Relaxed structures: Ga5As4Sb

In Ga5As4Sb, one As atom in 12 (site 2 of 4) was replaced by Ge or Se. All runs used one cell of 30 atoms, in which the atoms and the lattice relaxed.

Ga5As4Sb (Cm), relaxed in LDA (GPAW):
{"group": "Cm", "cell": {"a": 6.999, "b": 4.047, "c": 16.701, "beta": 98.01}, "sites": [["As", "2a", 0.0494, 0, 0.1477], ["As", "2a", 0.1506, 0.5, 0.9524], ["As", "2a", 0.2523, 0, 0.7573], ["As", "2a", 0.4474, 0, 0.3429], ["Ga", "2a", 0.1016, 0.5, 0.8049], ["Ga", "2a", 0.204, 0, 0.6106], ["Ga", "2a", 0.2966, 0.5, 0.3903], ["Ga", "2a", 0.3986, 0, 0.1951], ["Ga", "2a", 0.5, 0.5, 0.0001], ["Sb", "2a", 0.3495, 0.5, 0.5486]]}

Ge substituting for As (site 2 of 4) in Ga5As4Sb (Cm), 1 in 12, relaxed in LDA (GPAW):
30
Lattice="-0.0021 -6.9991 -0.0129 6.0582 -3.4977 -0.0258 -2.0722 1.1964 16.4902" pbc="T T T"
As 2.017 -8.159 0.756
As 0.002 -4.668 0.759
As 4.033 -4.668 0.756
Ga 2.01 -8.158 3.192
Ga -0.009 -4.662 3.194
Ga 4.028 -4.662 3.192
As 4.036 -9.326 3.964
As 2.012 -5.828 3.986
As -0.005 -2.335 3.989
Ga 4.021 -9.307 6.39
Ga 1.977 -5.808 6.414
Ga -0.029 -2.332 6.416
Sb 4.009 -6.981 7.446
Sb 2.014 -3.477 7.452
Sb -0.021 -0.007 7.465
Ga 4.026 -6.992 10.089
Ga -0.037 -6.948 10.091
Ga 1.957 -3.495 10.091
Ge -0.028 -4.651 10.8
As 4.009 -4.646 10.78
As 1.989 -1.15 10.793
Ga -0.056 -4.634 13.213
Ga 3.99 -4.636 13.227
Ga 1.97 -1.139 13.24
As 3.993 -9.303 14.01
As 1.969 -5.804 14.015
As -0.046 -2.309 14.035
Ga 1.964 -5.801 16.448
Ga -0.056 -2.293 16.465
Ga 3.977 -2.304 16.452

Se substituting for As (site 2 of 4) in Ga5As4Sb (Cm), 1 in 12, relaxed in LDA (GPAW):
30
Lattice="0.0053 -7.0633 0 6.1248 -3.5362 -0.0001 -2.0415 1.1787 16.4081" pbc="T T T"
Ga 0.012 -7.061 0.033
Ga 4.084 -7.064 0.034
Ga 2.045 -3.54 0.033
As 0.003 -4.708 0.765
As 4.087 -4.71 0.763
As 2.041 -1.182 0.763
Ga 0.001 -4.708 3.21
Ga 4.087 -4.711 3.206
Ga 2.042 -1.181 3.206
As 2.045 -5.888 3.957
As 0 -2.353 3.966
As 4.081 -2.357 3.966
Ga 2.052 -5.892 6.385
Ga 4.073 -2.359 6.395
Ga -0.002 -2.345 6.395
Sb 0.004 -7.05 7.37
Sb 4.09 -7.068 7.376
Sb 2.032 -3.538 7.37
Ga 4.012 -7.023 9.972
Ga 2.13 -3.494 9.963
Ga 0.009 -0.094 9.963
Se 0.013 -4.714 10.75
As 4.089 -4.709 10.805
As 2.041 -1.183 10.805
Ga 0.003 -4.709 13.29
Ga 4.082 -4.709 13.255
Ga 2.038 -1.178 13.255
As 2.045 -5.887 13.983
As 4.077 -2.356 13.983
As -0.003 -2.35 13.983
